Relaxed structures: In8Sn3

In In8Sn3, every Sn atom was replaced by Ga, Ge or Pb. Each began in the structure of In8Sn3, and the atoms and the lattice relaxed within its symmetry.

In8Sn3 (C2/m), relaxed in PBEsol (Quantum ESPRESSO) (doubtful: the k-mesh, or the interpolation on it, may be too coarse):
{"group": "C2/m", "cell": {"a": 10.21, "b": 4.829, "c": 11.778, "beta": 104.86}, "sites": [["In", "4i", 0.0457, 0.5, 0.8184], ["In", "4i", 0.1355, 0.5, 0.4539], ["In", "4i", 0.1822, 0, 0.2713], ["In", "4i", 0.2262, 0.5, 0.0911], ["Sn", "2a", 0, 0, 0], ["Sn", "4i", 0.0921, 0, 0.6355]]}

In8Ga3 (C2/m), relaxed in PBEsol (Quantum ESPRESSO) (doubtful: the k-mesh, or the interpolation on it, may be too coarse):
{"group": "C2/m", "cell": {"a": 10.541, "b": 4.26, "c": 11.661, "beta": 103.28}, "sites": [["Ga", "2a", 0, 0, 0], ["Ga", "4i", 0.0897, 0, 0.6377], ["In", "4i", 0.0461, 0.5, 0.8175], ["In", "4i", 0.1316, 0.5, 0.4592], ["In", "4i", 0.1841, 0, 0.2771], ["In", "4i", 0.2226, 0.5, 0.0899]]}

In8Ge3 (C2/m), unstable to distortion according to a learned potential, relaxed in PBEsol (Quantum ESPRESSO) (doubtful: the k-mesh, or the interpolation on it, may be too coarse):
{"group": "C2/m", "cell": {"a": 9.851, "b": 4.693, "c": 11.493, "beta": 105.6}, "sites": [["Ge", "2a", 0, 0, 0], ["Ge", "4i", 0.0873, 0, 0.6207], ["In", "4i", 0.0437, 0.5, 0.8207], ["In", "4i", 0.1342, 0.5, 0.4514], ["In", "4i", 0.1824, 0, 0.2712], ["In", "4i", 0.2336, 0.5, 0.0941]]}

In8Pb3 (C2/m), relaxed in PBEsol (Quantum ESPRESSO) (doubtful: the k-mesh, or the interpolation on it, may be too coarse):
{"group": "C2/m", "cell": {"a": 10.338, "b": 4.875, "c": 12.01, "beta": 105.22}, "sites": [["In", "4i", 0.0456, 0.5, 0.8189], ["In", "4i", 0.1368, 0.5, 0.4547], ["In", "4i", 0.1829, 0, 0.2713], ["In", "4i", 0.2249, 0.5, 0.0907], ["Pb", "2a", 0, 0, 0], ["Pb", "4i", 0.0929, 0, 0.6383]]}

In8Ga3 (C2/m), held on the lattice of In8Sn3, relaxed in r2SCAN (VASP) (doubtful: the k-mesh, or the interpolation on it, may be too coarse):
{"group": "C2/m", "cell": {"a": 10.33, "b": 4.925, "c": 11.885, "beta": 104.24}, "sites": [["Ga", "2a", 0, 0, 0], ["Ga", "4i", 0.0793, 0, 0.6239], ["In", "4i", 0.0451, 0.5, 0.8187], ["In", "4i", 0.1367, 0.5, 0.4554], ["In", "4i", 0.1809, 0, 0.2755], ["In", "4i", 0.2317, 0.5, 0.092]]}

In8Ga3 (C2/m), held on the lattice of In8Sn3, relaxed in PBEsol (Quantum ESPRESSO) (doubtful: the k-mesh, or the interpolation on it, may be too coarse):
{"group": "C2/m", "cell": {"a": 10.212, "b": 4.829, "c": 11.778, "beta": 104.87}, "sites": [["Ga", "2a", 0, 0, 0], ["Ga", "4i", 0.0852, 0, 0.6293], ["In", "4i", 0.0454, 0.5, 0.8187], ["In", "4i", 0.1347, 0.5, 0.4553], ["In", "4i", 0.1811, 0, 0.2755], ["In", "4i", 0.2307, 0.5, 0.0922]]}
